Relaxed structures: Co3Pd

One point defect at a time was put into Co3Pd: Co-on-Pd antisite; B interstitial. The perfect cell has 32 atoms. Its lattice was held, and the atoms relaxed.

Co3Pd (P4/mmm), spin-polarized, relaxed in r2SCAN+rVV10:
{"group": "P4/mmm", "cell": {"a": 2.599, "c": 7.028}, "sites": [["Co", "1a", 0, 0, 0], ["Co", "2h", 0.5, 0.5, 0.2294], ["Pd", "1b", 0, 0, 0.5]]}

A neutral Co-on-Pd antisite in Co3Pd (P4/mmm), 32-atom cell, spin-polarized, relaxed in r2SCAN:
{"group": "I4/mmm", "cell": {"a": 7.378, "c": 14.113}, "sites": [["Co", "2a", 0, 0, 0], ["Co", "4d", 0, 0.5, 0.25], ["Co", "4e", 0, 0, 0.2513], ["Co", "8f", 0.25, 0.25, 0.25], ["Co", "16n", 0, 0.2452, 0.1336], ["Co", "16n", 0, 0.2512, 0.3653], ["Pd", "2b", 0, 0, 0.5], ["Pd", "4c", 0, 0.5, 0], ["Pd", "8h", 0.2456, 0.2456, 0]]}

A neutral Co-on-Pd antisite in Co3Pd (P4/mmm), 32-atom cell, spin-polarized, relaxed in PBEsol:
{"group": "I4/mmm", "cell": {"a": 7.254, "c": 14.078}, "sites": [["Co", "2a", 0, 0, 0], ["Co", "4d", 0, 0.5, 0.25], ["Co", "4e", 0, 0, 0.2517], ["Co", "8f", 0.25, 0.25, 0.25], ["Co", "16n", 0, 0.2436, 0.1334], ["Co", "16n", 0, 0.2508, 0.3656], ["Pd", "2b", 0, 0, 0.5], ["Pd", "4c", 0, 0.5, 0], ["Pd", "8h", 0.2452, 0.2452, 0]]}

A neutral Co-on-Pd antisite in Co3Pd (P4/mmm), 32-atom cell, spin-polarized, relaxed in r2SCAN+rVV10:
{"group": "I4/mmm", "cell": {"a": 7.352, "c": 14.056}, "sites": [["Co", "2a", 0, 0, 0], ["Co", "4d", 0, 0.5, 0.25], ["Co", "4e", 0, 0, 0.2514], ["Co", "8f", 0.25, 0.25, 0.25], ["Co", "16n", 0, 0.2451, 0.1336], ["Co", "16n", 0, 0.2512, 0.3653], ["Pd", "2b", 0, 0, 0.5], ["Pd", "4c", 0, 0.5, 0], ["Pd", "8h", 0.2456, 0.2456, 0]]}

A neutral B interstitial in Co3Pd (P4/mmm), 32-atom cell, spin-polarized, relaxed in r2SCAN:
{"group": "I4mm", "cell": {"a": 7.378, "c": 14.113}, "sites": [["B", "2a", 0, 0, 0.1299], ["Co", "2a", 0, 0, 0.5021], ["Co", "2a", 0, 0, 0.9937], ["Co", "4b", 0, 0.5, 0.0022], ["Co", "8c", 0.2498, 0.2498, 0.0038], ["Co", "8d", 0, 0.249, 0.6184], ["Co", "8d", 0, 0.2536, 0.8882], ["Co", "8d", 0, 0.2568, 0.3909], ["Co", "8d", 0, 0.2665, 0.1166], ["Pd", "2a", 0, 0, 0.2711], ["Pd", "2a", 0, 0, 0.7538], ["Pd", "4b", 0, 0.5, 0.2534], ["Pd", "8c", 0.2495, 0.2495, 0.7542]]}

A neutral B interstitial in Co3Pd (P4/mmm), 32-atom cell, spin-polarized, relaxed in PBEsol:
{"group": "I4mm", "cell": {"a": 7.254, "c": 14.078}, "sites": [["B", "2a", 0, 0, 0.1265], ["Co", "2a", 0, 0, 0.5028], ["Co", "2a", 0, 0, 0.9919], ["Co", "4b", 0, 0.5, 0.0021], ["Co", "8c", 0.2491, 0.2491, 0.5034], ["Co", "8d", 0, 0.2489, 0.6189], ["Co", "8d", 0, 0.2541, 0.8878], ["Co", "8d", 0, 0.2554, 0.3902], ["Co", "8d", 0, 0.2663, 0.1189], ["Pd", "2a", 0, 0, 0.2687], ["Pd", "2a", 0, 0, 0.7535], ["Pd", "4b", 0, 0.5, 0.2539], ["Pd", "8c", 0.2494, 0.2494, 0.7545]]}

A neutral B interstitial in Co3Pd (P4/mmm), 32-atom cell, spin-polarized, relaxed in r2SCAN+rVV10:
{"group": "I4mm", "cell": {"a": 7.352, "c": 14.056}, "sites": [["B", "2a", 0, 0, 0.1296], ["Co", "2a", 0, 0, 0.5019], ["Co", "2a", 0, 0, 0.9932], ["Co", "4b", 0, 0.5, 0.0022], ["Co", "8c", 0.2498, 0.2498, 0.0038], ["Co", "8d", 0, 0.2488, 0.6184], ["Co", "8d", 0, 0.254, 0.8881], ["Co", "8d", 0, 0.2569, 0.3908], ["Co", "8d", 0, 0.2669, 0.1169], ["Pd", "2a", 0, 0, 0.2712], ["Pd", "2a", 0, 0, 0.7539], ["Pd", "4b", 0, 0.5, 0.2534], ["Pd", "8c", 0.2495, 0.2495, 0.7541]]}
